Relaxed structures: Al4PAsSb2

One point defect at a time was put into Al4PAsSb2: P vacancy; Sb-on-P antisite; Sb vacancy (site 2 of 2). The perfect cell has 32 atoms. Its lattice was held, and the atoms relaxed.

Al4PAsSb2 (P1), relaxed in PBEsol (VASP):
32
Lattice="2.0741 -5.9818 6.8 -6.2222 1.1993 6.8 -8.2963 -7.181 0" pbc="T T T"
Sb -2.074 -1.173 0.864
Al -6.223 -8.322 3.527
Al -8.297 -4.84 3.539
Al -4.149 -4.84 3.539
Al -2.075 -1.141 3.527
As -8.296 -9.575 4.241
P -10.37 -5.98 4.234
P -6.222 -5.98 4.234
P -2.074 -5.98 4.234
As -4.148 -2.394 4.241
Al -10.371 -5.987 6.609
Al -6.223 -5.987 6.609
Al -2.075 -5.987 6.609
Al -8.295 -9.568 6.702
Al -4.147 -9.568 6.702
Al -8.295 -2.387 6.702
Al -4.147 -2.387 6.702
Sb -6.221 -10.793 7.683
Sb -12.445 -7.155 7.664
Sb -8.297 -7.155 7.664
Sb -4.148 -7.155 7.664
Sb -10.369 -3.612 7.683
Sb -6.221 -3.612 7.683
Sb -2.073 -3.612 7.683
Al -10.371 -10.822 10.339
Al -8.297 -7.123 10.327
Al -4.149 -7.123 10.327
Al -6.223 -3.641 10.339
As -10.37 -8.376 11.041
As -6.222 -8.376 11.041
P -4.148 -4.781 11.034
Al -4.149 -4.787 13.409

A neutral P vacancy in Al4PAsSb2 (P1), 32-atom cell, relaxed in PBEsol (VASP):
31
Lattice="2.0741 -5.9818 6.8 -6.2222 1.1993 6.8 -8.2963 -7.181 0" pbc="T T T"
Sb -2.081 -1.186 1.056
Al -6.205 -8.3 3.456
Al -4.127 -4.923 3.473
Al -8.285 -4.813 3.809
Al -2.103 -1.144 3.776
P -6.165 -5.991 4.244
As -8.258 -9.592 4.267
P -2.068 -5.981 4.27
As -4.166 -2.492 4.262
Al -10.305 -5.956 5.263
Al -6.224 -6.014 6.617
Al -8.283 -9.521 6.745
Al -2.048 -5.979 6.662
Al -8.371 -2.378 6.718
Al -4.104 -2.375 6.739
Al -4.139 -9.634 6.762
Sb -12.206 -7.028 7.507
Sb -8.55 -6.986 7.486
Sb -10.37 -3.929 7.521
Sb -4.135 -7.19 7.737
Sb -6.241 -3.588 7.689
Sb -2.039 -3.619 7.834
Sb -6.26 -10.776 7.877
Al -8.352 -7.087 10.266
Al -4.125 -7.096 10.413
Al -6.236 -3.649 10.368
Al -10.395 -10.836 10.566
As -6.235 -8.275 11.046
As -10.394 -8.344 11.089
P -4.202 -4.77 11.133
Al -4.141 -4.783 13.515

A neutral Sb-on-P antisite in Al4PAsSb2 (P1), 32-atom cell, relaxed in PBEsol (VASP):
32
Lattice="2.0741 -5.9818 6.8 -6.2222 1.1993 6.8 -8.2963 -7.181 0" pbc="T T T"
Sb -2.071 -1.208 0.821
Al -8.12 -4.742 3.468
Al -2.076 -1.343 3.468
Al -6.265 -8.312 3.555
Al -4.134 -4.851 3.565
Sb -10.37 -5.974 4.236
P -6.18 -5.979 4.234
P -2.074 -5.992 4.241
As -4.189 -2.429 4.234
As -8.285 -9.64 4.267
Al -6.218 -5.967 6.604
Al -2.076 -5.996 6.613
Al -8.313 -9.575 6.72
Al -4.134 -9.561 6.66
Al -8.275 -2.417 6.674
Al -4.164 -2.375 6.678
Al -10.376 -5.981 6.845
Sb -6.197 -10.779 7.631
Sb -4.154 -7.158 7.646
Sb -2.109 -3.607 7.649
Sb -12.493 -7.176 7.718
Sb -8.248 -7.172 7.698
Sb -10.365 -3.553 7.727
Sb -6.213 -3.61 7.699
Al -10.544 -10.712 10.284
Al -8.268 -7.124 10.333
Al -4.134 -7.097 10.3
Al -6.238 -3.674 10.353
As -10.387 -8.31 11.011
As -6.176 -8.339 11.028
P -4.189 -4.781 11.034
Al -4.148 -4.786 13.407

A neutral Sb vacancy (site 2 of 2) in Al4PAsSb2 (P1), 32-atom cell, spin-polarized, relaxed in PBEsol (VASP):
31
Lattice="2.0741 -5.9818 6.8 -6.2222 1.1993 6.8 -8.2963 -7.181 0" pbc="T T T"
Sb -2.075 -1.212 0.8
Al -8.324 -4.865 3.446
Al -6.257 -8.283 3.451
Al -4.187 -4.856 3.492
Al -2.065 -1.146 3.469
P -10.346 -6.014 4.225
P -6.264 -5.979 4.217
As -4.149 -2.416 4.229
As -8.29 -9.508 4.257
P -2.075 -5.915 4.279
Al -8.315 -8.677 6.65
Al -10.095 -6.491 6.581
Al -6.526 -6.441 6.59
Al -2.046 -5.811 6.677
Al -8.287 -2.49 6.73
Al -4.231 -2.521 6.718
Al -4.053 -9.662 6.776
Sb -6.419 -10.513 7.595
Sb -12.487 -7.196 7.585
Sb -4.14 -7.142 7.634
Sb -10.293 -3.959 7.623
Sb -1.891 -3.34 7.639
Sb -6.285 -3.927 7.662
Al -10.319 -10.808 10.306
Al -4.119 -7.083 10.313
Al -6.196 -3.607 10.337
Al -8.282 -7.1 10.911
As -6.184 -8.39 11.035
P -4.118 -4.732 11.03
As -10.391 -8.358 11.065
Al -12.476 -11.803 13.414
